Computed properties of YHf3N4 (P63/mmc)

The starting structure is a calculated one from the Alexandria database (agm006040744).

The geometry is from r2SCAN (500 eV cutoff) under symmetry constraints. Values from the hybrid HSE06, PBEsol and the machine-learned potential PET-OMAD-S follow a separate relaxation.

Computing times, on virtual CPUs of a shared AMD EPYC server
Method | k-points | One run
r2SCAN | 12×12×2 | 79 s on 1 CPU
PBEsol | 12×12×2 | 60 s on 1 CPU
r2SCAN+SOC | 12×12×2 | 1.8 min on 2 CPUs
HSE06 | 11×11×2 | 36 s on 12 CPUs
PET-OMAD-S | n/a | under 1 s on 1 CPU
One run is the wall time to compute the 16-atom cell from scratch, at fixed geometry with those k-points, plus any analysis of its bands, orbitals and charges, which differs between methods.

HSE06 tends to make a metal's bands too wide and its moments too large, so a GGA is often nearer to measurement. The density of states is a broadened average over interpolated bands, and can be 20% or more from the value at the Fermi level itself.

Property | r2SCAN | HSE06 | PBEsol | PET-OMAD-S
Formation energy (eV/atom) | −1.914 | −1.788 | −1.884 | −1.950
Volume per atom (Å³) | 12.23 | 12.17 | 12.00 | 11.96
Bulk modulus (GPa) | 242 | 247 | 247 | 229
Density of states within 0.4 eV of E_F (states/eV per atom) | 0.28 | 0.24 | 0.28 | n/a
Shear modulus (GPa) | 163 | 169 | 162 | 150
Debye temperature from elasticity (K) | 538 | 546 | 535 | 514

It has no band gap in r2SCAN. It has none in HSE06 either.

At 0 K, PBEsol finds no imaginary vibration at the zone centre.

The crystal is hexagonal (P63/mmc). Its primitive cell in POSCAR format:
YHf3N4
1.0
3.2434 0 0
-1.6217 2.8088 0
0 0 21.4783
N Y Hf
8 2 6
Direct
0 0 0.1772
0 0 0.8228
0 0 0.6772
0 0 0.3228
0.3333 0.6667 0.0603
0.6667 0.3333 0.9397
0.6667 0.3333 0.5603
0.3333 0.6667 0.4397
0.3333 0.6667 0.25
0.6667 0.3333 0.75
0 0 0
0 0 0.5
0.3333 0.6667 0.6217
0.6667 0.3333 0.3783
0.6667 0.3333 0.1217
0.3333 0.6667 0.8783